Computed properties of CaZnSeTe (R3m)

The starting structure is that of CaTe (Fm-3m), with half of the Ca replaced by Zn and half of the Te replaced by Se in one ordered arrangement.

We optimised the atoms and lattice with plane-wave PBEsol in VASP, keeping the symmetry. We then ran the hybrid HSE06@PBE (GPAW) on the result. For comparison we relaxed it with the machine-learned potential PET-MAD-S 1.6.

Computing times, on virtual CPUs of a shared server
Method | k-points | One run
PBEsol (VASP) | 9×9×9 | not given
HSE06@PBE (GPAW) | 5×5×5 | 10 min on 2 CPUs
PET-MAD-S 1.6 | n/a | under 1 s on 1 CPU
One run is the wall time to compute the 4-atom cell from scratch, at fixed geometry with those k-points, plus any analysis of its bands, orbitals and charges, which differs between methods.

A machine-learned potential finds that this structure, once disturbed, distorts and gains at least 139 meV per atom. The HSE06@PBE k-mesh misses a band edge, which was reached by a step of 0.43 eV along the PBEsol bands. Spin-orbit coupling is left out of the properties listed below, though the crystal holds Te. In PBEsol, the valence edge lies off the points of symmetry and was only roughly located, which at times puts the hole mass 10% or more off.

Band gap (eV): PBEsol gives 0.64, HSE06@PBE gives 1.37
Formation energy (eV/atom): PBEsol gives −0.973, PET-MAD-S 1.6 gives −1.185
Volume per atom (Å³): PBEsol gives 24.45, PET-MAD-S 1.6 gives 25.18
Harmonic-mean electron mass (m_e): PBEsol gives 0.278
Harmonic-mean hole mass (m_e): PBEsol gives 0.38
Highest TO phonon at Γ (cm⁻¹): PBEsol gives 203, PET-MAD-S 1.6 gives 212

In PBEsol the gap is indirect; the valence edge is mainly Te p.

At 0 K, PBEsol finds no imaginary vibration at the zone centre, though PET-MAD-S 1.6 finds it unstable against strain.

The crystal is trigonal (R3m). Its primitive cell in POSCAR format:
CaZnSeTe
1.0
-4.1024 0 0
2.0512 -3.5528 0
2.0512 1.1843 6.7092
Ca Zn Se Te
1 1 1 1
Direct
0.0167 0.0083 0.025
0.9962 0.4981 0.4944
0.5133 0.7567 0.27
0.4738 0.2369 0.7107